Relaxed structures: MoGe

Films of MoGe with (001) faces were cut to different thicknesses. Each has the bulk's composition, and bare surfaces. The in-plane lattice was held at the bulk's, and all atoms relaxed.

The (001) surface of MoGe (P213), 5.0 Å film, relaxed in PBE (GPAW):
8
Lattice="4.9946 0 0 0 4.9946 0 0 0 16.6335" pbc="T T F"
Ge 1.877 2.96 6.738
Ge 4.371 4.531 6.742
Mo 1.86 0.457 7.378
Mo 4.359 2.041 7.375
Mo 3.135 2.954 9.255
Mo 0.635 4.538 9.259
Ge 3.118 0.463 9.895
Ge 0.623 2.034 9.892

The (001) surface of MoGe (P213), 7.5 Å film, relaxed in PBE (GPAW):
12
Lattice="4.9946 0 0 0 4.9946 0 0 0 19.1338" pbc="T T F"
Ge 1.707 2.834 6.442
Mo 4.129 2.069 6.822
Ge 4.672 4.629 7.364
Mo 2.104 0.432 7.709
Mo 3.166 3.101 8.863
Ge 0.652 2.002 9.081
Ge 3.149 0.495 10.053
Mo 0.669 4.391 10.271
Mo 4.601 2.065 11.425
Ge 2.175 2.863 11.77
Mo 1.632 0.428 12.312
Ge 4.204 4.657 12.692

The (001) surface of MoGe (P213), 10.0 Å film, relaxed in PBE (GPAW):
16
Lattice="4.9946 0 0 0 4.9946 0 0 0 21.634" pbc="T T F"
Ge 1.611 2.841 6.459
Mo 4.025 2.073 6.796
Ge 4.636 4.63 7.403
Mo 2.078 0.442 7.729
Mo 3.14 3.119 8.89
Ge 0.549 1.987 9.083
Ge 2.972 0.475 10.121
Mo 0.5 4.413 10.128
Mo 4.494 1.915 11.506
Ge 2.023 2.972 11.513
Ge 4.446 4.484 12.551
Mo 1.854 0.621 12.744
Mo 2.917 2.939 13.905
Ge 0.358 2.133 14.231
Mo 0.969 4.57 14.838
Ge 3.383 0.343 15.175
